Relaxed structures: P2Se

In P2Se, one Se atom in 8 was replaced by S, Sb or I. All runs used one cell of 24 atoms, in which the atoms and the lattice relaxed.

P2Se (P21/m), relaxed in BEEF-vdW (VASP):
{"group": "P2_1/m", "cell": {"a": 5.414, "b": 3.423, "c": 7.902, "beta": 106.49}, "sites": [["P", "2e", 0.0288, 0.75, 0.5996], ["P", "2e", 0.3745, 0.25, 0.3701], ["Se", "2e", 0.3054, 0.75, 0.1601]]}

S substituting for Se in P2Se (P21/m), 1 in 8, relaxed in r2SCAN+D3(BJ) (our DFT code):
24
Lattice="3.404 0 6.8979 -5.2449 6.733 0.2951 -5.2449 -6.733 0.2951" pbc="T T T"
P -4.763 -3.362 0.66
P -4.785 0 0.682
P -1.736 0 0.7
P -4.763 3.362 0.66
P -6.991 -3.369 0.997
P -10.001 0 0.956
P -7.007 0 0.995
P -6.991 3.369 0.997
Se -1.776 -1.681 2.284
Se -1.776 1.681 2.284
Se -7.043 -1.683 2.575
Se -7.043 1.683 2.575
S 0.955 0 4.329
Se -4.295 -3.405 4.456
Se -4.3 0 4.45
Se -4.295 3.405 4.456
P 0.909 -1.629 5.756
P 0.909 1.629 5.756
P -4.336 -1.701 6.022
P -4.336 1.701 6.022
P -1.316 -5.046 6.061
P -1.321 -1.67 6.072
P -1.321 1.67 6.072
P -1.316 5.046 6.061

S substituting for Se in P2Se (P21/m), 1 in 8, relaxed in rVV10 (our DFT code):
24
Lattice="3.6065 0 6.9968 -5.4114 6.8855 0.2275 -5.4114 -6.8855 0.2275" pbc="T T T"
P -4.914 -3.437 0.615
P -4.937 0 0.637
P -4.914 3.437 0.615
P -1.763 0 0.746
P -10.326 0 0.841
P -7.175 -3.444 0.986
P -7.192 0 0.985
P -7.175 3.444 0.986
Se -1.773 -1.718 2.36
Se -1.773 1.718 2.36
Se -7.205 -1.721 2.59
Se -7.205 1.721 2.59
Se -4.407 -3.485 4.345
Se -4.413 0 4.339
S 1.011 0 4.304
Se -4.407 3.485 4.345
P 0.989 -1.663 5.741
P 0.989 1.663 5.741
P -4.423 -1.741 5.936
P -4.423 1.741 5.936
P -1.269 -5.158 6.077
P -1.274 -1.707 6.091
P -1.274 1.707 6.091
P -1.269 5.158 6.077

S substituting for Se in P2Se (P21/m), 1 in 8, relaxed in BEEF-vdW (VASP):
24
Lattice="3.5676 0 7.397 -5.4059 6.8102 0.2715 -5.4059 -6.8102 0.2715" pbc="T T T"
P -4.916 -3.403 0.626
P -4.916 3.403 0.626
P -4.938 0 0.659
P -1.749 0 0.693
P -10.323 0 0.884
P -7.156 -3.407 0.978
P -7.173 0 0.985
P -7.156 3.407 0.978
Se -1.762 -1.7 2.298
Se -1.762 1.7 2.298
Se -7.185 -1.705 2.578
Se -7.185 1.705 2.578
Se -4.448 -3.453 4.842
Se -4.46 0 4.827
S 0.982 0 4.77
Se -4.448 3.453 4.842
P 0.946 -1.642 6.195
P 0.946 1.642 6.195
P -4.465 -1.724 6.415
P -4.465 1.724 6.415
P -1.295 -5.099 6.497
P -1.296 -1.685 6.525
P -1.296 1.685 6.525
P -1.295 5.099 6.497

S substituting for Se in P2Se (P21/m), 1 in 8, relaxed in r2SCAN+rVV10 (our DFT code):
24
Lattice="3.4184 0 6.9245 -5.2652 6.7506 0.2953 -5.2652 -6.7506 0.2953" pbc="T T T"
P -4.783 -3.371 0.661
P -4.804 0 0.683
P -1.741 0 0.701
P -4.783 3.371 0.661
P -7.015 -3.378 0.999
P -10.041 0 0.957
P -7.031 0 0.998
P -7.015 3.378 0.999
Se -1.778 -1.685 2.287
Se -1.778 1.685 2.287
Se -7.065 -1.688 2.579
Se -7.065 1.688 2.579
S 0.955 0 4.35
Se -4.316 -3.413 4.477
Se -4.32 0 4.471
Se -4.316 3.413 4.477
P 0.911 -1.633 5.778
P 0.911 1.633 5.778
P -4.354 -1.706 6.045
P -4.354 1.706 6.045
P -1.318 -5.059 6.084
P -1.324 -1.675 6.095
P -1.324 1.675 6.095
P -1.318 5.059 6.084

S substituting for Se in P2Se (P21/m), 1 in 8, relaxed in HSE06+D3(BJ) (our DFT code):
24
Lattice="3.28 0 6.6714 -5.1062 6.6631 0.3113 -5.1062 -6.6631 0.3113" pbc="T T T"
P -4.621 -3.326 0.68
P -4.638 0 0.698
P -1.714 0 0.704
P -4.621 3.326 0.68
P -6.83 -3.333 1.013
P -9.72 0 0.998
P -6.841 0 1.011
P -6.83 3.333 1.013
Se -1.755 -1.664 2.274
Se -1.755 1.664 2.274
Se -6.883 -1.665 2.58
Se -6.883 1.665 2.58
S 0.922 0 4.14
Se -4.187 -3.367 4.291
Se -4.192 0 4.287
Se -4.187 3.367 4.291
P 0.878 -1.615 5.557
P 0.878 1.615 5.557
P -4.228 -1.682 5.848
P -4.228 1.682 5.848
P -1.329 -4.996 5.87
P -1.332 -1.654 5.873
P -1.332 1.654 5.873
P -1.329 4.996 5.87

Sb substituting for Se in P2Se (P21/m), 1 in 8, spin-polarized, relaxed in r2SCAN+D3(BJ) (our DFT code):
24
Lattice="3.3379 0 6.9181 -5.2197 6.8167 0.3342 -5.2197 -6.8167 0.3342" pbc="T T T"
P -4.746 -3.412 0.72
P -4.721 0 0.693
P -4.746 3.412 0.72
P -1.751 0 0.757
P -6.967 -3.4 1.064
P -9.969 0 1.058
P -6.955 0 1.058
P -6.967 3.4 1.064
Se -1.738 -1.691 2.33
Se -1.738 1.691 2.33
Se -6.964 -1.7 2.647
Se -6.964 1.7 2.647
Sb 0.921 0 3.842
Se -4.349 -3.343 4.569
Se -4.315 0 4.596
Se -4.349 3.343 4.569
P 0.835 -1.731 5.719
P 0.835 1.731 5.719
P -1.371 -1.709 6.127
P -1.371 1.709 6.127
P -1.365 -5.121 6.158
P -4.362 -1.681 6.182
P -4.362 1.681 6.182
P -1.365 5.121 6.158

Sb substituting for Se in P2Se (P21/m), 1 in 8, spin-polarized, relaxed in rVV10 (our DFT code):
24
Lattice="3.6148 0 7.0748 -5.416 6.9533 0.2275 -5.416 -6.9533 0.2275" pbc="T T T"
P -4.929 -3.475 0.644
P -4.909 0 0.608
P -4.929 3.475 0.644
P -1.767 0 0.813
P -10.354 0 0.851
P -7.181 -3.479 1.02
P -7.178 0 1.004
P -7.181 3.479 1.02
Se -1.706 -1.713 2.421
Se -1.706 1.713 2.421
Se -7.213 -1.724 2.623
Se -7.213 1.724 2.623
Sb 1.005 0 3.807
Se -4.429 -3.41 4.443
Se -4.429 3.41 4.443
Se -4.385 0 4.485
P 0.963 -1.758 5.717
P 0.963 1.758 5.717
P -4.433 -1.724 6.086
P -4.433 1.724 6.086
P -1.274 -5.212 6.189
P -1.276 -1.749 6.161
P -1.276 1.749 6.161
P -1.274 5.212 6.189

Sb substituting for Se in P2Se (P21/m), 1 in 8, spin-polarized, relaxed in BEEF-vdW (VASP):
24
Lattice="3.533 0 7.3302 -5.4231 6.8829 0.305 -5.4231 -6.8829 0.305" pbc="T T T"
P -4.934 0 0.621
P -4.937 -3.425 0.685
P -4.937 3.425 0.685
P -1.719 0 0.826
P -10.343 0 1.03
P -7.172 0 1.023
P -7.162 -3.433 1.067
P -7.162 3.433 1.067
Se -1.662 -1.708 2.403
Se -1.662 1.708 2.403
Se -7.171 -1.704 2.639
Se -7.171 1.704 2.639
Sb 0.908 0 4.099
Se -4.561 -3.362 4.851
Se -4.498 0 4.914
Se -4.561 3.362 4.851
P 0.835 -1.738 6.005
P 0.835 1.738 6.005
P -1.347 -5.175 6.538
P -4.537 -1.703 6.507
P -1.38 -1.733 6.451
P -4.537 1.703 6.507
P -1.38 1.733 6.451
P -1.347 5.175 6.538

Sb substituting for Se in P2Se (P21/m), 1 in 8, spin-polarized, relaxed in r2SCAN+rVV10 (our DFT code):
24
Lattice="3.353 0 6.947 -5.2444 6.8313 0.3361 -5.2444 -6.8313 0.3361" pbc="T T T"
P -4.769 -3.418 0.723
P -4.746 0 0.694
P -4.769 3.418 0.723
P -1.753 0 0.762
P -6.994 -3.407 1.07
P -10.017 0 1.064
P -6.984 0 1.062
P -6.994 3.407 1.07
Se -1.738 -1.695 2.336
Se -1.738 1.695 2.336
Se -6.992 -1.703 2.654
Se -6.992 1.703 2.654
Sb 0.922 0 3.863
Se -4.379 -3.349 4.593
Se -4.343 0 4.621
Se -4.379 3.349 4.593
P 0.832 -1.735 5.742
P 0.832 1.735 5.742
P -1.371 -5.132 6.185
P -4.388 -1.685 6.209
P -1.378 -1.713 6.152
P -4.388 1.685 6.209
P -1.378 1.713 6.152
P -1.371 5.132 6.185

I substituting for Se in P2Se (P21/m), 1 in 8, relaxed in r2SCAN+D3(BJ) (our DFT code):
24
Lattice="3.3805 0 7.0251 -5.2594 6.8282 0.3259 -5.2594 -6.8282 0.3259" pbc="T T T"
P -4.834 -3.437 0.688
P -4.701 0 0.702
P -1.794 0 0.709
P -4.834 3.437 0.688
P -7.046 -3.407 0.953
P -10.085 0 1.041
P -7.046 3.407 0.953
P -6.922 0 1.087
Se -1.877 -1.754 2.245
Se -1.877 1.754 2.245
Se -6.974 -1.716 2.623
Se -6.974 1.716 2.623
I 0.907 0 3.908
Se -4.322 -3.349 4.697
Se -4.32 0 4.66
Se -4.322 3.349 4.697
P 0.907 -1.889 5.991
P 0.907 1.889 5.991
P -1.364 -5.149 6.227
P -1.308 -1.721 6.24
P -1.308 1.721 6.24
P -1.364 5.149 6.227
P -4.393 -1.663 6.28
P -4.393 1.663 6.28

I substituting for Se in P2Se (P21/m), 1 in 8, relaxed in rVV10 (our DFT code):
24
Lattice="3.5644 0 7.1083 -5.4141 6.9798 0.2665 -5.4141 -6.9798 0.2665" pbc="T T T"
P -5.007 -3.543 0.642
P -5.007 3.543 0.642
P -4.824 0 0.697
P -1.8 0 0.745
P -7.259 -3.529 0.918
P -10.362 0 0.908
P -7.259 3.529 0.918
P -7.043 0 1.196
Se -1.929 -1.78 2.305
Se -1.929 1.78 2.305
Se -7.005 -1.764 2.692
Se -7.005 1.764 2.692
I 0.954 0 3.845
Se -4.459 0 4.499
Se -4.425 -3.455 4.596
Se -4.425 3.455 4.596
P 0.979 -1.923 6.018
P 0.979 1.923 6.018
P -4.497 -1.701 6.141
P -4.497 1.701 6.141
P -1.342 -5.263 6.204
P -1.342 5.263 6.204
P -1.272 -1.76 6.278
P -1.272 1.76 6.278

I substituting for Se in P2Se (P21/m), 1 in 8, relaxed in BEEF-vdW (VASP):
24
Lattice="3.5278 0 7.6152 -5.3979 6.8862 0.3097 -5.3979 -6.8862 0.3097" pbc="T T T"
P -4.982 -3.465 0.655
P -4.822 0 0.688
P -1.774 0 0.732
P -4.982 3.465 0.655
P -7.212 -3.456 0.905
P -7.212 3.456 0.905
P -10.336 0 1.017
P -7.052 0 1.098
Se -1.848 -1.777 2.264
Se -1.848 1.777 2.264
Se -7.136 -1.732 2.624
Se -7.136 1.732 2.624
I 0.914 0 4.276
Se -4.439 -3.371 5.199
Se -4.426 0 5.168
Se -4.439 3.371 5.199
P 0.953 -1.901 6.511
P 0.953 1.901 6.511
P -1.342 -5.198 6.778
P -4.503 -1.679 6.793
P -1.273 -1.733 6.787
P -4.503 1.679 6.793
P -1.273 1.733 6.787
P -1.342 5.198 6.778

I substituting for Se in P2Se (P21/m), 1 in 8, relaxed in r2SCAN+rVV10 (our DFT code):
24
Lattice="3.3904 0 7.0489 -5.2748 6.8455 0.3271 -5.2748 -6.8455 0.3271" pbc="T T T"
P -4.85 -3.446 0.69
P -4.717 0 0.705
P -1.795 0 0.71
P -4.85 3.446 0.69
P -7.067 -3.416 0.954
P -10.113 0 1.044
P -7.067 3.416 0.954
P -6.942 0 1.092
Se -1.878 -1.759 2.247
Se -1.878 1.759 2.247
Se -6.99 -1.721 2.628
Se -6.99 1.721 2.628
I 0.909 0 3.922
Se -4.339 -3.357 4.719
Se -4.336 0 4.681
Se -4.339 3.357 4.719
P 0.908 -1.895 6.013
P 0.908 1.895 6.013
P -1.367 -5.162 6.249
P -1.367 5.162 6.249
P -4.408 -1.667 6.302
P -1.311 -1.726 6.263
P -4.408 1.667 6.302
P -1.311 1.726 6.263
